Relaxed structures: Nb5Mo4Al

Films of Nb5Mo4Al with (110) faces were cut to different thicknesses. Each has the bulk's composition, and bare surfaces. The in-plane lattice was held at the bulk's, and all atoms relaxed.

The (110) surface of Nb5Mo4Al (P4/mmm), 4.6 Å film, relaxed in r2SCAN:
20
Lattice="15.7467 0 0 0 4.611 0 0 0 15.2873" pbc="T T F"
Al 7.873 0 6.095
Mo 1.618 0 6.648
Mo 4.855 0 6.56
Mo 10.892 0 6.56
Mo 14.129 0 6.648
Nb 0 2.306 6.617
Nb 3.242 2.306 6.599
Nb 12.505 2.306 6.599
Nb 6.355 2.306 6.681
Nb 9.392 2.306 6.681
Nb 6.355 0 8.606
Nb 9.392 0 8.606
Mo 1.618 2.306 8.639
Mo 14.129 2.306 8.639
Nb 0 0 8.67
Nb 3.242 0 8.689
Nb 12.505 0 8.689
Mo 4.855 2.306 8.728
Mo 10.892 2.306 8.728
Al 7.873 2.306 9.192

The (110) surface of Nb5Mo4Al (P4/mmm), 4.6 Å film, relaxed in PBEsol:
20
Lattice="15.6366 0 0 0 4.5747 0 0 0 15.2873" pbc="T T F"
Al 7.818 0 6.099
Mo 4.817 0 6.57
Mo 10.82 0 6.57
Nb 0 2.287 6.62
Nb 3.219 2.287 6.604
Nb 12.418 2.287 6.604
Mo 1.606 0 6.656
Mo 14.03 0 6.656
Nb 6.313 2.287 6.687
Nb 9.323 2.287 6.687
Nb 6.313 0 8.601
Nb 9.323 0 8.601
Mo 1.606 2.287 8.632
Mo 14.03 2.287 8.632
Nb 0 0 8.667
Nb 3.219 0 8.683
Nb 12.418 0 8.683
Mo 4.817 2.287 8.717
Mo 10.82 2.287 8.717
Al 7.818 2.287 9.188

The (110) surface of Nb5Mo4Al (P4/mmm), 6.9 Å film, relaxed in r2SCAN:
30
Lattice="15.7467 0 0 0 4.611 0 0 0 17.5747" pbc="T T F"
Al 7.873 0 6.254
Nb 6.272 2.306 6.515
Nb 9.475 2.306 6.515
Mo 1.592 0 6.576
Mo 4.815 0 6.559
Mo 10.932 0 6.559
Mo 14.154 0 6.576
Nb 0 2.306 6.586
Nb 3.182 2.306 6.575
Nb 12.565 2.306 6.575
Nb 0 0 8.787
Nb 3.197 0 8.787
Nb 6.322 0 8.787
Nb 9.425 0 8.787
Nb 12.55 0 8.787
Mo 1.623 2.306 8.787
Mo 4.854 2.306 8.787
Al 7.873 2.306 8.787
Mo 10.893 2.306 8.787
Mo 14.124 2.306 8.787
Mo 1.592 0 10.999
Mo 4.815 0 11.016
Mo 10.932 0 11.016
Mo 14.154 0 10.999
Nb 0 2.306 10.988
Nb 3.182 2.306 11
Nb 12.565 2.306 11
Nb 6.272 2.306 11.059
Nb 9.475 2.306 11.059
Al 7.873 0 11.321

The (110) surface of Nb5Mo4Al (P4/mmm), 6.9 Å film, relaxed in PBEsol:
30
Lattice="15.6366 0 0 0 4.5747 0 0 0 17.5747" pbc="T T F"
Al 7.818 0 6.244
Nb 6.229 2.287 6.538
Nb 9.408 2.287 6.538
Mo 1.58 0 6.596
Mo 4.775 0 6.583
Mo 10.862 0 6.583
Mo 14.057 0 6.596
Nb 0 2.287 6.599
Nb 3.16 2.287 6.591
Nb 12.476 2.287 6.591
Nb 0 0 8.787
Nb 3.174 0 8.787
Nb 6.283 0 8.787
Nb 9.353 0 8.787
Nb 12.462 0 8.787
Mo 1.61 2.287 8.787
Mo 4.814 2.287 8.787
Al 7.818 2.287 8.787
Mo 10.823 2.287 8.787
Mo 14.027 2.287 8.787
Mo 1.58 0 10.979
Mo 4.775 0 10.991
Mo 10.862 0 10.991
Mo 14.057 0 10.979
Nb 0 2.287 10.975
Nb 3.16 2.287 10.983
Nb 6.229 2.287 11.036
Nb 9.408 2.287 11.036
Nb 12.476 2.287 10.983
Al 7.818 0 11.331
